Computed properties of PdNiSTe (P3m1)

PdNiSTe was modelled from PdNiSeTe (P3m1; itself made from PdTe by substitution) by replacing Se by S.

How was it computed?
Structure relaxed by PBE in the program VASP.

Computing times, on virtual CPUs of a shared server
Method | k-points | One run
PBE (VASP) | 10×10×6 | not given
rSCAN (GPAW) | 10×10×6 | 25 min on 2 CPUs
One run is the wall time to compute the 4-atom cell from scratch, at fixed geometry with those k-points, plus any analysis of its bands, orbitals and charges, which differs between methods.

A machine-learned potential finds that this structure, once disturbed, distorts and gains at least 50 meV per atom. The density of states is a broadened average over interpolated bands, and can be 20% or more from the value at the Fermi level itself. The properties listed below are for a state with no moment on Ni. The formation energy's elemental references include the S8 molecule. The k-mesh alone can make changes of about 3% in the density of states, so its trend here is hardly resolved.

What does the calculation predict?
Property | PBE
Formation energy (eV/atom) | −0.186
Volume per atom (Å³) | 17.79
Density of states within 0.4 eV of E_F (states/eV per atom) | 0.59

It has no band gap in PBE, and the states at the Fermi level are mainly Ni d and Pd d. The machine-learned potential SevenNet-0 has no result, as it relaxes the crystal to another structure.

Where are the atoms?
The crystal is trigonal, P3m1 (No. 156), with a = 3.842 Å, c = 5.567 Å. Its sites are Ni 1a (0, 0, 0.520); S 1c (2/3, 1/3, 0.709); Pd 1a (0, 0, 0.995); Te 1b (1/3, 2/3, 0.275).